Relaxed structures from a DFT study of B on O's site in SnO2 (P42/mnm)

They can include metastable forms and reference structures, such as a clean host or a free molecule. Learned potentials proposed many of the starting structures, and made any amorphous part.

A periodic cell (BO95Sn48, charge +4, atomic moments summing to 0.7 μB), relaxed in r2SCAN:
144
Lattice="-9.5187 -9.5187 0 9.5187 -9.5187 0 0 -9.5187 9.6027" pbc="T T T"
O 1.063 -17.404 0.018
O -1.109 -15.965 0.049
O 3.246 -15.747 0.023
Sn -4.78 -14.24 0.001
O 1.516 -12.825 0.009
O 6.215 -12.818 0.011
O 3.324 -10.983 0.002
Sn 4.753 -9.533 0.003
O -3.325 -8.066 0.006
O 1.484 -8.07 0.006
O 6.328 -8.093 0.001
O -1.47 -6.2 0.006
O 3.33 -6.2 0.005
Sn -4.746 -4.757 0.004
Sn -0.006 -4.755 0.003
B 0.001 -16.68 0.773
O -0.71 -17.775 1.518
O 0.72 -15.576 1.478
O -3.83 -15.163 1.579
O -0.916 -13.427 1.578
O 3.843 -13.377 1.608
O -5.67 -13.342 1.608
Sn -7.114 -11.914 1.614
Sn -2.383 -11.894 1.594
Sn 2.412 -11.896 1.605
Sn 7.116 -11.902 1.618
O -3.842 -10.457 1.597
O 0.94 -10.471 1.579
O -8.575 -10.404 1.638
O 5.693 -10.423 1.608
O -5.686 -8.641 1.592
O -0.925 -8.609 1.573
O 3.892 -8.556 1.603
Sn -2.372 -7.148 1.595
Sn 2.386 -7.124 1.596
O -3.865 -5.715 1.608
O 0.937 -5.657 1.592
O -0.919 -3.793 1.593
Sn -2.558 -16.671 1.691
Sn 2.578 -16.637 1.698
O 1.467 -12.932 3.148
Sn 0.012 -9.529 3.143
O -1.452 -20.388 3.161
O 1.526 -17.576 3.203
O -6.202 -15.724 3.192
O -1.509 -15.736 3.202
Sn -4.768 -14.256 3.221
Sn -0.072 -14.281 3.248
Sn 4.818 -14.256 3.217
O -8.07 -12.798 3.201
O -3.275 -12.844 3.193
O 6.24 -12.793 3.223
O -6.219 -10.959 3.205
O -1.432 -11.003 3.184
O 3.299 -11.011 3.208
Sn -4.731 -9.544 3.217
Sn 4.724 -9.546 3.22
O -3.295 -8.077 3.193
O 1.464 -8.071 3.182
O -1.45 -6.21 3.188
Sn -0.003 -4.742 3.183
Sn 0.072 -19.019 3.271
O -3.292 -17.647 3.26
O 3.311 -15.665 3.265
O 0.946 -10.499 4.726
Sn -2.359 -21.362 4.806
O -3.852 -19.953 4.816
O 0.95 -19.951 4.837
O -0.886 -18.075 4.808
O 3.874 -18.088 4.805
O -3.839 -15.213 4.8
O 0.896 -15.229 4.792
O 5.726 -15.216 4.821
O 3.864 -13.365 4.805
O -5.678 -13.346 4.813
O -0.926 -13.341 4.834
O 8.588 -13.332 4.786
Sn 2.384 -11.968 4.786
Sn -7.129 -11.9 4.807
Sn -2.376 -11.89 4.796
O -3.82 -10.451 4.81
O -0.895 -8.614 4.763
O 3.793 -8.598 4.806
Sn -2.347 -7.156 4.777
Sn 2.363 -7.127 4.774
O 0.916 -5.677 4.781
Sn -2.388 -16.664 4.853
Sn 2.401 -16.647 4.853
Sn 0.067 -9.588 6.279
Sn 0.011 -23.774 6.362
O 1.458 -22.328 6.41
O -1.447 -20.466 6.409
O 3.327 -20.489 6.397
Sn -4.804 -19.022 6.405
Sn 0.017 -19.024 6.431
Sn 4.765 -19.043 6.405
O 6.302 -17.651 6.402
O -3.332 -17.585 6.43
O 1.478 -17.576 6.428
O 8.139 -15.81 6.434
O -6.224 -15.729 6.372
O -1.465 -15.73 6.428
O 3.336 -15.717 6.43
Sn -4.753 -14.283 6.402
Sn -0.001 -14.294 6.424
Sn 4.798 -14.272 6.397
O -3.303 -12.824 6.386
O 1.45 -12.833 6.401
O 6.225 -12.806 6.392
O 3.273 -10.973 6.386
O -1.46 -10.929 6.432
O 1.378 -8.022 6.431
O 0.953 -10.403 7.942
O 0.941 -24.654 8.003
O -0.996 -22.898 7.954
O 3.83 -22.894 8.008
Sn -2.407 -21.383 7.989
Sn 2.419 -21.398 7.987
O -3.875 -19.955 7.99
O 0.945 -19.971 8.009
O 5.698 -19.955 8.011
O -5.787 -18.12 8.044
O -0.923 -18.114 8.014
O 3.898 -18.073 8.012
Sn -2.385 -16.665 8.023
Sn -7.135 -16.585 7.962
Sn 2.397 -16.647 8.023
Sn 7.093 -16.648 7.969
O -3.861 -15.219 8.013
O 0.94 -15.187 8.018
O 5.749 -15.175 8.042
O 3.866 -13.354 7.992
O -0.919 -13.326 8.01
Sn -2.419 -11.934 7.988
Sn 2.418 -11.931 7.986
Sn 0.009 -23.613 9.52
O -3.289 -22.348 9.598
O -6.255 -20.466 9.601
O -1.423 -20.535 9.594
O 7.991 -20.445 9.597
Sn -4.747 -19.055 9.596
Sn 0.02 -19.042 9.592
O 1.415 -12.751 9.597
Sn 0.06 -9.763 9.594

A periodic cell (BO47Sn24, charge +3), relaxed in r2SCAN:
72
Lattice="9.5187 0 0 0 9.5187 0 0 0 9.6027" pbc="T T T"
O 6.258 1.404 0.019
O 3.261 3.279 0.006
O 1.097 1.685 0.073
O 8.394 3.083 0.07
B 9.507 2.384 0.802
O 8.783 1.29 1.527
O 0.696 3.502 1.505
O 0.863 8.636 1.471
O 3.854 0.886 1.573
O 5.625 3.84 1.578
O 8.562 5.631 1.551
O 3.797 5.663 1.579
Sn 2.357 7.146 1.566
Sn 7.082 7.111 1.583
O 5.659 8.58 1.583
Sn 2.538 2.372 1.661
Sn 6.937 2.36 1.675
O 1.407 6.144 3.111
O 8.054 8.111 3.115
O 1.509 1.421 3.169
O 6.191 1.366 3.229
O 3.287 3.348 3.226
O 7.967 3.31 3.184
Sn 9.42 4.749 3.198
Sn 4.744 4.802 3.208
O 6.222 6.21 3.189
O 3.236 8.04 3.171
Sn 4.719 9.443 3.211
Sn 0.058 9.492 3.152
O 8.617 0.915 4.728
O 0.872 3.803 4.742
O 0.923 8.547 4.745
O 3.798 0.917 4.781
Sn 7.127 2.338 4.806
Sn 2.35 2.372 4.804
O 5.682 3.795 4.773
O 3.82 5.654 4.804
O 8.553 5.688 4.787
Sn 2.345 7.062 4.761
Sn 7.138 7.181 4.768
O 5.654 8.577 4.798
O 6.184 6.203 6.339
O 3.29 8.028 6.341
Sn 0.02 9.469 6.314
O 6.214 1.385 6.399
O 1.377 1.497 6.433
O 8.114 3.197 6.421
O 3.305 3.283 6.384
Sn 4.795 4.7 6.379
Sn 9.496 4.738 6.354
O 1.421 6.189 6.374
O 8.025 8.087 6.408
Sn 4.686 9.511 6.381
O 8.488 5.643 7.928
Sn 2.428 7.099 7.936
Sn 7.029 7.095 7.945
O 0.984 8.577 7.913
O 3.746 0.916 8.034
Sn 7.148 2.269 7.982
Sn 2.364 2.438 7.974
O 5.751 3.784 8.036
O 0.925 3.898 7.993
O 3.833 5.616 7.96
O 5.647 8.606 7.971
Sn 9.41 9.375 9.412
Sn 9.487 4.934 9.501
Sn 4.724 4.759 9.577
O 1.461 6.231 9.566
O 6.178 6.184 9.582
O 3.289 8.031 9.567
O 7.99 7.975 9.558
Sn 4.736 9.466 9.577

A periodic cell (BO47Sn24, charge +5), relaxed in HSE06:
72
Lattice="9.5187 0 0 0 9.5187 0 0 0 9.6027" pbc="T T T"
Sn 0.158 9.149 0.033
B 9.481 2.285 0.664
O 8.793 1.183 1.43
O 0.687 3.385 1.364
O 5.648 3.817 1.537
O 8.595 5.612 1.533
O 3.862 0.902 1.56
Sn 6.956 2.326 1.645
O 3.847 5.635 1.591
Sn 2.44 7.075 1.599
Sn 7.096 7.135 1.579
O 5.659 8.596 1.561
Sn 2.567 2.402 1.672
O 0.986 8.568 1.669
O 1.507 1.457 3.15
O 1.458 6.069 3.11
O 8.062 8.13 3.108
Sn 0.033 0.034 3.171
O 6.223 1.368 3.218
O 8.005 3.256 3.157
O 3.313 3.359 3.226
Sn 4.824 4.763 3.208
Sn 9.405 4.753 3.207
O 6.261 6.21 3.178
O 3.307 7.987 3.179
Sn 4.731 9.448 3.204
O 0.851 3.798 4.749
Sn 2.382 7.032 4.742
O 0.961 8.512 4.654
O 3.814 0.922 4.777
O 8.649 0.905 4.764
Sn 7.146 2.329 4.812
Sn 2.363 2.387 4.794
O 5.715 3.803 4.81
O 3.86 5.657 4.767
O 8.559 5.695 4.793
Sn 7.14 7.194 4.771
O 5.665 8.594 4.798
Sn 0.139 9.379 6.206
O 6.21 6.235 6.349
O 3.24 8.06 6.344
O 6.256 1.383 6.433
O 1.371 1.462 6.409
O 3.29 3.304 6.371
Sn 9.504 4.748 6.358
Sn 4.753 4.779 6.353
O 1.418 6.227 6.369
O 8.063 8.148 6.412
Sn 4.694 9.506 6.376
O 8.109 3.175 6.47
Sn 2.363 2.428 7.943
O 8.511 5.656 7.946
Sn 2.425 7.108 7.931
Sn 7.066 7.135 7.943
O 0.899 8.638 7.912
O 3.766 0.93 8.015
Sn 6.957 2.472 7.96
O 0.945 3.908 7.978
O 5.649 3.907 8.016
O 3.821 5.656 7.974
O 5.625 8.585 7.969
O 6.289 1.423 9.544
O 0.969 1.537 9.478
Sn 0.002 4.897 9.493
O 8.359 3.007 9.568
O 3.226 3.272 9.597
Sn 4.715 4.809 9.586
O 6.221 6.223 9.58
O 1.406 6.316 9.572
O 3.218 8.075 9.57
O 8.023 8.112 9.553
Sn 4.733 9.466 9.561

A periodic cell (BO47Sn24, charge +4, net moment 1 μB), relaxed in HSE06:
72
Lattice="9.5187 0 0 0 9.5187 0 0 0 9.6027" pbc="T T T"
O 8.382 3.041 0.006
B 9.501 2.333 0.721
O 0.694 3.439 1.426
O 8.796 1.23 1.463
O 5.638 3.821 1.548
O 8.593 5.623 1.534
O 3.866 0.894 1.558
Sn 6.956 2.341 1.649
O 3.838 5.648 1.582
Sn 2.415 7.099 1.583
Sn 7.093 7.121 1.577
O 0.932 8.585 1.583
O 5.657 8.582 1.567
Sn 2.555 2.38 1.656
O 1.442 6.104 3.111
O 8.061 8.117 3.111
O 1.516 1.434 3.152
O 6.215 1.368 3.211
O 7.989 3.282 3.159
O 3.299 3.35 3.212
Sn 9.418 4.748 3.195
Sn 4.789 4.777 3.202
O 6.251 6.204 3.178
O 3.268 8.017 3.175
Sn 4.731 9.445 3.201
Sn 0.055 9.516 3.173
O 8.637 0.913 4.739
O 0.863 3.799 4.737
O 0.938 8.534 4.718
O 3.815 0.919 4.773
Sn 7.14 2.335 4.798
Sn 2.363 2.38 4.79
O 5.698 3.799 4.787
O 3.848 5.66 4.774
O 8.567 5.691 4.781
Sn 2.367 7.049 4.752
Sn 7.141 7.181 4.767
O 5.659 8.581 4.79
Sn 9.507 4.745 6.349
O 6.207 6.213 6.344
O 3.268 8.042 6.342
Sn 0.067 9.439 6.272
O 6.239 1.384 6.402
O 1.387 1.483 6.414
O 8.106 3.196 6.434
O 3.301 3.3 6.367
Sn 4.772 4.75 6.356
O 1.433 6.203 6.37
O 8.041 8.113 6.404
Sn 4.695 9.505 6.373
Sn 2.373 2.439 7.946
O 8.514 5.657 7.934
Sn 2.434 7.103 7.934
Sn 7.054 7.119 7.94
O 0.949 8.606 7.918
O 3.766 0.927 8.018
Sn 7.032 2.393 7.954
O 0.936 3.9 7.976
O 5.691 3.85 8.017
O 3.837 5.639 7.965
O 5.633 8.59 7.964
Sn 9.514 4.912 9.489
O 6.287 1.414 9.569
O 1.047 1.609 9.575
O 3.242 3.278 9.597
Sn 4.725 4.786 9.577
O 6.213 6.199 9.576
O 1.448 6.265 9.569
O 3.257 8.052 9.568
O 8 8.058 9.556
Sn 0.055 9.248 9.555
Sn 4.742 9.463 9.562

A periodic cell (BO47Sn24, charge +3), relaxed in HSE06:
72
Lattice="9.5187 0 0 0 9.5187 0 0 0 9.6027" pbc="T T T"
O 1.463 6.126 0.03
O 8.106 8.117 0.031
Sn 2.52 2.27 1.406
Sn 6.97 2.355 1.497
O 3.92 0.849 1.562
O 5.67 3.843 1.567
O 8.625 5.638 1.605
O 3.871 5.665 1.567
Sn 2.432 7.115 1.574
Sn 7.135 7.104 1.576
O 0.96 8.639 1.618
O 5.713 8.561 1.58
O 8.814 1.257 1.667
O 0.69 3.475 1.676
B 9.515 2.367 2.399
O 1.082 1.642 3.126
O 8.4 3.074 3.104
O 3.263 3.232 3.074
O 6.271 1.435 3.15
Sn 4.756 4.74 3.166
O 1.495 6.234 3.172
O 6.241 6.183 3.182
O 3.317 8.035 3.182
O 8.06 8.005 3.176
Sn 4.787 9.461 3.184
Sn 0.014 4.914 3.257
Sn 0.014 9.325 3.276
O 3.794 0.912 4.723
O 5.754 3.79 4.714
O 8.587 0.823 4.791
Sn 7.149 2.279 4.801
Sn 2.402 2.435 4.751
O 0.959 3.894 4.77
O 3.864 5.615 4.77
O 8.562 5.667 4.818
Sn 2.455 7.102 4.808
Sn 7.103 7.126 4.807
O 1.003 8.574 4.826
O 5.687 8.604 4.788
O 1.473 1.486 6.334
O 8.092 3.248 6.343
O 3.349 3.3 6.342
O 6.212 1.419 6.388
Sn 0.008 4.733 6.401
Sn 4.838 4.731 6.361
O 1.472 6.18 6.383
O 6.247 6.205 6.396
O 3.321 8.027 6.396
O 8.1 8.058 6.382
Sn 0.043 9.51 6.41
Sn 4.724 9.511 6.375
Sn 2.437 2.404 7.916
O 3.873 5.666 7.944
O 3.816 0.887 8.003
O 8.699 0.964 8.026
Sn 7.16 2.36 7.955
O 0.888 3.764 8.026
O 5.711 3.81 7.969
O 8.614 5.681 7.982
Sn 2.39 7.067 7.984
Sn 7.189 7.17 7.979
O 0.99 8.593 7.999
O 5.694 8.567 7.952
O 6.25 1.363 9.534
O 3.33 3.353 9.512
Sn 4.8 4.807 9.537
O 7.998 3.303 9.588
Sn 9.456 4.742 9.568
O 6.283 6.215 9.564
O 3.292 8.02 9.575
Sn 4.796 9.414 9.551
Sn 0.096 9.506 9.577

A periodic cell (BO47Sn24, charge +2, net moment 1 μB), relaxed in HSE06:
72
Lattice="9.5187 0 0 0 9.5187 0 0 0 9.6027" pbc="T T T"
O 1.471 6.106 0.03
O 8.11 8.097 0.012
Sn 2.543 2.284 1.394
Sn 6.97 2.344 1.5
O 3.967 0.849 1.566
O 5.696 3.856 1.565
O 8.619 5.648 1.607
O 3.874 5.668 1.56
Sn 2.425 7.116 1.577
Sn 7.15 7.111 1.564
O 5.725 8.553 1.576
O 0.644 3.518 1.747
O 0.973 8.598 1.656
O 8.789 1.305 1.789
B 9.489 2.39 2.481
O 3.279 3.241 3.093
O 6.249 1.448 3.154
O 1.061 1.669 3.214
O 8.366 3.125 3.184
Sn 4.755 4.739 3.162
O 1.514 6.214 3.18
O 6.238 6.184 3.172
O 3.346 8.013 3.184
O 8.056 8.001 3.174
Sn 4.791 9.46 3.182
Sn 0.009 4.928 3.27
Sn 0.008 9.334 3.252
O 3.773 0.899 4.717
O 5.757 3.804 4.713
O 8.551 0.801 4.776
Sn 7.147 2.288 4.796
Sn 2.393 2.436 4.759
O 0.967 3.909 4.789
O 3.869 5.617 4.77
O 8.562 5.677 4.829
Sn 2.455 7.1 4.805
Sn 7.093 7.121 4.798
O 1.006 8.57 4.801
O 5.69 8.61 4.787
O 1.467 1.482 6.346
O 3.358 3.293 6.345
O 8.086 3.259 6.338
O 6.159 1.455 6.367
Sn 0.008 4.728 6.41
Sn 4.838 4.725 6.358
O 1.488 6.151 6.371
O 6.241 6.204 6.394
O 3.333 8.018 6.386
O 8.093 8.029 6.352
Sn 0.028 9.496 6.369
Sn 4.715 9.515 6.367
O 8.591 0.904 7.907
Sn 7.155 2.344 7.94
Sn 2.442 2.404 7.923
O 3.888 5.678 7.936
O 0.957 8.504 7.903
O 5.695 8.574 7.942
O 3.803 0.872 8.006
O 0.887 3.752 8.04
O 5.739 3.823 7.962
O 8.615 5.665 7.991
Sn 2.388 7.052 7.972
Sn 7.203 7.176 7.97
O 6.244 1.365 9.531
O 3.382 3.375 9.479
Sn 4.817 4.814 9.53
Sn 0.143 9.51 9.503
O 8.012 3.274 9.587
Sn 9.456 4.727 9.587
O 6.281 6.221 9.555
O 3.284 8.019 9.566
Sn 4.798 9.408 9.552

A periodic cell (BO47Sn24, charge -1), relaxed in HSE06:
72
Lattice="9.5187 0 0 0 9.5187 0 0 0 9.6027" pbc="T T T"
O 3.914 0.923 1.607
Sn 2.409 2.41 1.624
Sn 7.143 2.377 1.609
O 0.928 3.92 1.61
O 5.731 3.873 1.612
O 3.872 5.727 1.612
O 8.574 5.686 1.6
Sn 2.379 7.142 1.609
Sn 7.129 7.129 1.617
O 5.69 8.577 1.6
O 8.476 0.845 1.666
O 0.853 8.482 1.664
Sn 4.772 0.004 3.202
O 6.191 1.492 3.216
O 3.312 3.308 3.208
O 8.077 3.302 3.205
Sn 0.004 4.773 3.203
Sn 4.766 4.763 3.201
O 1.489 6.195 3.216
O 6.214 6.215 3.214
O 8.049 8.042 3.212
O 3.306 8.074 3.205
Sn 0 9.517 3.205
O 1.448 1.449 3.261
O 3.849 0.924 4.799
O 8.565 0.898 4.798
Sn 2.37 2.368 4.798
Sn 7.146 2.383 4.799
O 0.928 3.85 4.799
O 5.692 3.85 4.799
O 3.849 5.688 4.798
O 8.595 5.68 4.8
Sn 2.385 7.145 4.799
Sn 7.142 7.142 4.799
O 0.902 8.566 4.799
O 5.685 8.597 4.798
O 1.448 1.449 6.337
Sn 4.774 0.003 6.394
O 6.192 1.491 6.381
O 3.311 3.308 6.389
O 8.078 3.301 6.393
Sn 0.006 4.771 6.396
Sn 4.765 4.764 6.397
O 1.49 6.193 6.382
O 6.213 6.215 6.384
O 8.048 8.044 6.385
O 3.306 8.073 6.393
Sn 0 9.517 6.392
O 8.477 0.846 7.931
O 0.851 8.48 7.933
O 3.917 0.923 7.988
Sn 2.412 2.407 7.974
Sn 7.144 2.377 7.988
O 0.928 3.916 7.991
O 5.731 3.873 7.986
O 3.871 5.726 7.986
O 8.575 5.685 7.997
Sn 2.378 7.142 7.989
Sn 7.13 7.129 7.98
O 5.691 8.576 7.998
Sn 4.79 0.002 9.599
B 1.41 1.417 9.6
O 6.226 1.475 9.6
O 8.121 3.259 9.6
O 3.397 3.39 9.601
Sn 0.003 4.789 9.6
Sn 4.789 4.788 9.6
O 1.473 6.228 9.6
O 6.222 6.224 9.6
O 8.027 8.022 9.6
O 3.266 8.114 9.6
Sn 9.431 9.432 9.6

A periodic cell (BO47Sn24, charge +1), relaxed in HSE06:
72
Lattice="9.5187 0 0 0 9.5187 0 0 0 9.6027" pbc="T T T"
O 6.342 1.382 0.005
O 1.486 6.142 0.015
Sn 2.764 2.31 1.425
O 4.076 0.854 1.541
Sn 7.193 7.141 1.542
O 9.047 1.368 1.624
Sn 7.108 2.454 1.581
O 5.613 3.807 1.558
O 3.862 5.677 1.568
O 8.644 5.719 1.585
Sn 2.399 7.13 1.579
O 5.704 8.493 1.564
O 0.961 8.661 1.6
O 0.587 3.629 1.785
B 0.639 2.209 2.062
O 6.316 1.375 3.127
O 3.325 3.281 3.153
O 7.944 3.383 3.228
Sn 4.777 4.772 3.183
O 1.456 6.204 3.164
O 6.269 6.182 3.164
O 3.316 8.046 3.174
O 8.034 8.059 3.162
Sn 4.834 9.445 3.177
Sn 9.505 9.403 3.232
Sn 9.427 4.846 3.277
O 1.045 1.673 3.35
O 3.821 0.92 4.701
O 8.495 0.815 4.766
Sn 7.121 2.347 4.785
Sn 2.395 2.449 4.782
O 5.636 3.781 4.775
O 0.931 3.906 4.803
O 3.852 5.653 4.778
Sn 2.403 7.098 4.781
Sn 7.091 7.111 4.802
O 0.943 8.55 4.768
O 5.674 8.573 4.791
O 8.59 5.731 4.853
O 1.442 1.417 6.27
Sn 9.497 9.497 6.333
Sn 4.723 0.007 6.356
O 6.18 1.454 6.374
O 3.264 3.26 6.432
O 8.064 3.286 6.368
Sn 0.01 4.74 6.42
Sn 4.762 4.706 6.387
O 1.505 6.154 6.381
O 6.225 6.179 6.397
O 3.309 8.046 6.362
O 8.057 8.043 6.351
O 8.598 0.919 7.911
O 0.919 8.482 7.867
O 5.715 8.557 7.928
O 3.876 0.87 8.005
Sn 2.265 2.221 7.987
Sn 7.144 2.358 7.966
O 0.869 3.786 8.044
O 5.713 3.825 7.979
O 3.886 5.701 7.965
O 8.632 5.708 7.994
Sn 2.402 7.089 7.966
Sn 7.202 7.163 7.971
Sn 0.229 0.062 9.439
O 3.37 3.332 9.444
Sn 4.801 4.803 9.544
Sn 4.873 9.416 9.535
O 8.013 3.349 9.577
Sn 9.48 4.768 9.591
O 6.292 6.215 9.562
O 3.28 8.061 9.57
O 8.136 8.163 9.59

A periodic cell (BO47Sn24, net moment 1 μB), relaxed in HSE06:
72
Lattice="9.5187 0 0 0 9.5187 0 0 0 9.6027" pbc="T T T"
O 3.859 0.928 1.589
Sn 7.136 2.373 1.608
Sn 2.482 2.481 1.639
O 0.933 3.863 1.591
O 5.715 3.866 1.608
O 3.864 5.71 1.609
O 8.583 5.674 1.603
Sn 2.375 7.135 1.607
Sn 7.126 7.125 1.625
O 0.864 8.501 1.65
O 5.678 8.585 1.604
O 8.494 0.855 1.652
Sn 0.006 0.004 3.2
Sn 4.757 0.001 3.203
O 1.472 1.47 3.195
O 6.18 1.486 3.211
O 3.332 3.328 3.237
O 8.074 3.293 3.2
Sn 0.002 4.757 3.204
Sn 4.784 4.782 3.208
O 1.483 6.183 3.211
O 6.224 6.225 3.215
O 3.297 8.07 3.2
O 8.057 8.051 3.207
O 3.827 0.92 4.799
O 8.595 0.918 4.798
Sn 2.363 2.362 4.799
Sn 7.141 2.378 4.798
O 0.924 3.828 4.798
O 5.708 3.86 4.799
O 3.859 5.704 4.798
O 8.601 5.678 4.799
Sn 2.38 7.14 4.799
Sn 7.155 7.153 4.799
O 0.922 8.596 4.799
O 5.682 8.602 4.798
Sn 0.005 0.004 6.398
Sn 4.759 0 6.394
O 1.469 1.472 6.403
O 6.181 1.485 6.386
O 3.333 3.329 6.361
O 8.074 3.293 6.397
Sn 0.003 4.755 6.394
Sn 4.784 4.783 6.389
O 1.484 6.182 6.387
O 6.224 6.225 6.383
O 3.297 8.07 6.398
O 8.056 8.052 6.391
O 8.496 0.857 7.946
O 0.861 8.499 7.948
O 3.861 0.928 8.007
Sn 7.136 2.373 7.99
Sn 2.483 2.48 7.958
O 0.932 3.86 8.008
O 5.715 3.866 7.989
O 3.864 5.71 7.989
O 8.584 5.673 7.994
Sn 2.375 7.134 7.99
Sn 7.127 7.125 7.973
O 5.678 8.585 7.994
B 1.37 1.38 9.599
O 6.211 1.469 9.6
O 8.108 3.259 9.6
O 3.39 3.384 9.6
Sn 4.804 4.803 9.6
Sn 9.509 4.782 9.6
O 1.468 6.212 9.6
O 6.227 6.229 9.6
O 8.005 8 9.6
O 3.266 8.101 9.6
Sn 9.388 9.389 9.6
Sn 4.783 9.508 9.6

A periodic cell (BO47Sn24, charge +5), relaxed in DD-RSH-CAM:
72
Lattice="9.5187 0 0 0 9.5187 0 0 0 9.6027" pbc="T T T"
Sn 0.151 9.152 0.032
B 9.48 2.28 0.658
O 0.695 3.367 1.347
O 8.793 1.191 1.433
O 5.648 3.829 1.54
O 8.609 5.604 1.537
O 3.856 0.894 1.56
Sn 6.961 2.341 1.645
O 3.847 5.635 1.59
Sn 2.437 7.078 1.6
Sn 7.096 7.133 1.581
O 5.663 8.603 1.561
Sn 2.566 2.399 1.676
O 0.978 8.568 1.665
O 1.459 6.08 3.114
O 8.063 8.123 3.107
Sn 0.038 0.028 3.175
O 6.218 1.384 3.215
O 1.507 1.457 3.153
O 8.004 3.265 3.163
O 3.314 3.351 3.227
Sn 4.82 4.763 3.209
Sn 9.403 4.765 3.221
O 6.258 6.214 3.177
O 3.309 7.987 3.177
Sn 4.734 9.452 3.203
Sn 2.388 7.037 4.743
O 0.97 8.513 4.651
O 3.814 0.915 4.778
O 8.647 0.901 4.763
Sn 7.143 2.335 4.809
Sn 2.364 2.385 4.794
O 0.849 3.804 4.753
O 5.708 3.812 4.81
O 3.861 5.658 4.767
O 8.558 5.697 4.801
Sn 7.136 7.19 4.77
O 5.668 8.599 4.795
Sn 0.144 9.37 6.195
O 3.248 8.052 6.349
O 6.245 1.399 6.427
O 1.385 1.45 6.405
O 3.285 3.304 6.368
Sn 4.749 4.783 6.354
Sn 9.504 4.752 6.363
O 1.427 6.224 6.368
O 6.208 6.242 6.352
O 8.067 8.135 6.407
Sn 4.697 9.504 6.374
O 8.086 3.192 6.467
Sn 2.366 2.425 7.937
Sn 2.426 7.104 7.933
Sn 7.07 7.13 7.944
O 0.884 8.629 7.91
O 3.768 0.923 8.013
Sn 6.944 2.479 7.959
O 0.938 3.896 7.972
O 5.637 3.912 8.016
O 3.822 5.656 7.975
O 8.526 5.66 7.953
O 5.639 8.599 7.971
O 6.274 1.448 9.548
O 0.949 1.527 9.466
Sn 0.011 4.889 9.497
O 8.361 3.004 9.573
O 3.221 3.258 9.596
Sn 4.713 4.811 9.587
O 6.222 6.228 9.581
O 1.427 6.296 9.573
O 3.224 8.066 9.568
O 8.03 8.092 9.556
Sn 4.731 9.468 9.562

A periodic cell (BO47Sn24, charge +4, net moment 1 μB), relaxed in DD-RSH-CAM:
72
Lattice="9.5187 0 0 0 9.5187 0 0 0 9.6027" pbc="T T T"
O 8.383 3.038 0.006
B 9.499 2.329 0.719
O 0.694 3.429 1.419
O 8.795 1.23 1.461
O 5.638 3.826 1.547
O 8.604 5.617 1.534
O 3.865 0.89 1.56
Sn 6.961 2.351 1.65
O 3.839 5.646 1.583
Sn 2.416 7.096 1.585
Sn 7.094 7.12 1.577
O 0.929 8.582 1.59
O 5.659 8.586 1.565
Sn 2.552 2.371 1.655
O 1.444 6.108 3.115
O 8.062 8.109 3.113
O 1.517 1.434 3.155
O 6.213 1.382 3.208
O 3.302 3.338 3.207
O 7.987 3.282 3.164
Sn 9.418 4.749 3.2
Sn 4.787 4.773 3.2
O 6.249 6.206 3.174
O 3.274 8.013 3.172
Sn 4.737 9.447 3.199
Sn 0.054 9.516 3.175
O 8.64 0.905 4.742
O 0.863 3.803 4.739
O 0.944 8.535 4.713
O 3.817 0.911 4.774
Sn 7.139 2.336 4.799
Sn 2.368 2.38 4.788
O 5.694 3.807 4.789
O 3.849 5.658 4.768
O 8.568 5.687 4.782
Sn 2.374 7.052 4.75
Sn 7.136 7.174 4.767
O 5.66 8.583 4.787
Sn 9.508 4.747 6.35
O 3.271 8.037 6.346
Sn 0.077 9.427 6.266
O 6.228 1.401 6.402
O 1.4 1.474 6.406
O 8.086 3.209 6.436
O 3.297 3.301 6.366
Sn 4.763 4.76 6.354
O 1.442 6.204 6.366
O 6.206 6.219 6.35
O 8.047 8.102 6.395
Sn 4.699 9.502 6.372
Sn 2.372 2.438 7.942
Sn 7.006 2.416 7.95
O 8.527 5.659 7.94
Sn 2.432 7.103 7.936
Sn 7.061 7.122 7.942
O 0.937 8.601 7.923
O 3.769 0.924 8.016
O 0.932 3.897 7.972
O 5.673 3.864 8.015
O 3.835 5.643 7.967
O 5.637 8.596 7.967
Sn 0.004 4.905 9.49
O 6.274 1.443 9.569
O 1.041 1.603 9.576
O 3.238 3.268 9.597
Sn 4.72 4.791 9.58
O 6.213 6.205 9.575
O 1.453 6.259 9.571
O 3.259 8.046 9.571
O 8.013 8.048 9.561
Sn 0.06 9.242 9.565
Sn 4.741 9.465 9.562
